Relaxed structures: Co2Ag3Al2

In Co2Ag3Al2, a fraction x of the Ag atoms was replaced by Cu. Every composition used one cell of 14 atoms with 6 of these sites, and the atoms and the lattice relaxed.

Co2Ag3Al2 (P-1), relaxed in r2SCAN (VASP):
{"group": "P-1", "cell": {"a": 2.845, "b": 4.695, "c": 7.842, "alpha": 88.32, "beta": 89.97, "gamma": 72.45}, "sites": [["Ag", "1b", 0, 0, 0.5], ["Ag", "2i", 0.2744, 0.4521, 0.6613], ["Al", "2i", 0.1369, 0.7256, 0.0713], ["Co", "2i", 0.4314, 0.1368, 0.1652]]}

Co2Ag3Al2 (P-1), relaxed in PBEsol (VASP):
{"group": "P-1", "cell": {"a": 2.835, "b": 4.7, "c": 7.698, "alpha": 88.24, "beta": 89.97, "gamma": 72.5}, "sites": [["Ag", "1b", 0, 0, 0.5], ["Ag", "2i", 0.2749, 0.4507, 0.6595], ["Al", "2i", 0.136, 0.7278, 0.0722], ["Co", "2i", 0.4307, 0.1376, 0.1711]]}

Co4CuAg5Al4 (P-1), relaxed in PBEsol (VASP):
{"group": "P-1", "cell": {"a": 4.635, "b": 5.628, "c": 8.178, "alpha": 69.93, "beta": 86.14, "gamma": 72.27}, "sites": [["Ag", "1g", 0, 0.5, 0.5], ["Ag", "2i", 0.4384, 0.723, 0.3428], ["Ag", "2i", 0.4523, 0.2114, 0.3463], ["Al", "2i", 0.2729, 0.6425, 0.0751], ["Al", "2i", 0.2752, 0.148, 0.0701], ["Co", "2i", 0.138, 0.5577, 0.8238], ["Co", "2i", 0.1388, 0.0474, 0.8264], ["Cu", "1b", 0, 0, 0.5]]}

Co4Cu3Ag3Al4 (P-1), relaxed in PBEsol (VASP):
{"group": "P-1", "cell": {"a": 4.574, "b": 5.568, "c": 7.873, "alpha": 69.67, "beta": 85.62, "gamma": 72.81}, "sites": [["Ag", "1g", 0, 0.5, 0.5], ["Ag", "2i", 0.4543, 0.2163, 0.3508], ["Al", "2i", 0.2674, 0.1349, 0.0856], ["Al", "2i", 0.2796, 0.6503, 0.073], ["Co", "2i", 0.1436, 0.0695, 0.8129], ["Co", "2i", 0.1481, 0.537, 0.8228], ["Cu", "1b", 0, 0, 0.5], ["Cu", "2i", 0.4399, 0.7145, 0.3485]]}

Co4Cu5AgAl4 (P-1), relaxed in PBEsol (VASP):
{"group": "P-1", "cell": {"a": 4.598, "b": 5.589, "c": 7.404, "alpha": 67.87, "beta": 81.49, "gamma": 72.32}, "sites": [["Ag", "1g", 0, 0.5, 0.5], ["Al", "2i", 0.2657, 0.6355, 0.0939], ["Al", "2i", 0.2678, 0.1418, 0.0857], ["Co", "2i", 0.1624, 0.0468, 0.8117], ["Co", "2i", 0.1678, 0.5606, 0.8087], ["Cu", "1b", 0, 0, 0.5], ["Cu", "2i", 0.4402, 0.7188, 0.3609], ["Cu", "2i", 0.4428, 0.2005, 0.3608]]}

Co2Cu3Al2 (C2/m), relaxed in r2SCAN (VASP):
{"group": "C2/m", "cell": {"a": 9.069, "b": 2.853, "c": 6.337, "beta": 97.44}, "sites": [["Al", "4i", 0.1277, 0, 0.9142], ["Co", "4i", 0.0848, 0.5, 0.2077], ["Cu", "2c", 0, 0, 0.5], ["Cu", "4i", 0.2072, 0.5, 0.6328]]}

Co2Cu3Al2 (started in C2/m), relaxed in PBEsol (VASP):
{"group": "P-1", "cell": {"a": 2.844, "b": 4.75, "c": 6.335, "alpha": 83.04, "beta": 89.99, "gamma": 72.58}, "sites": [["Al", "2i", 0.1271, 0.7458, 0.9129], ["Co", "2i", 0.4136, 0.1727, 0.791], ["Cu", "1b", 0, 0, 0.5], ["Cu", "2i", 0.2933, 0.4135, 0.3683]]}
